Relaxed structures: Ag2O

Films of Ag2O with (111) faces were cut to different thicknesses. Each has the bulk's composition, and bare surfaces. The in-plane lattice was held at the bulk's, and all atoms relaxed.

The (111) surface of Ag2O (Pn-3m), 8.1 Å film, relaxed in PBEsol:
18
Lattice="6.657 0 0 -3.3285 5.7651 0 0 0 19.7893" pbc="T T F"
O 3.328 1.922 6.532
Ag 0 3.843 7.053
Ag 1.729 0.998 7.342
Ag 4.928 0.998 7.342
Ag 3.328 3.769 7.342
O 0 0 7.837
O 0 3.843 9.171
Ag 0 0 9.895
Ag 3.328 0 9.895
Ag -1.664 2.883 9.895
Ag 1.664 2.883 9.895
O 3.328 1.922 10.619
O 0 0 11.952
Ag 0 1.996 12.447
Ag -1.6 4.767 12.447
Ag 1.6 4.767 12.447
Ag 3.328 1.922 12.736
O 0 3.843 13.257

The (111) surface of Ag2O (Pn-3m), 13.6 Å film, relaxed in PBEsol:
30
Lattice="6.657 0 0 -3.3285 5.7651 0 0 0 25.2207" pbc="T T F"
O 3.328 1.922 6.526
Ag 0 3.843 7.077
Ag 1.729 0.998 7.331
Ag 4.928 0.998 7.331
Ag 3.328 3.768 7.331
O 0 0 7.814
O 0 3.843 9.202
Ag 0 0 9.868
Ag -1.649 2.891 9.935
Ag 1.649 2.891 9.935
Ag 0 5.748 9.935
O 3.328 1.922 10.582
O 0 0 11.911
Ag 0 1.922 12.61
Ag 3.328 1.922 12.61
Ag -1.664 4.804 12.61
Ag 1.664 4.804 12.61
O 0 3.843 13.309
O 3.328 1.922 14.639
Ag 1.649 0.952 15.285
Ag 5.008 0.952 15.285
Ag 3.328 3.861 15.285
Ag 0 3.843 15.352
O 0 0 16.019
O 0 3.843 17.406
Ag 3.328 0.075 17.89
Ag 1.729 2.845 17.89
Ag 4.928 2.845 17.89
Ag 0 0 18.144
O 3.328 1.922 18.695
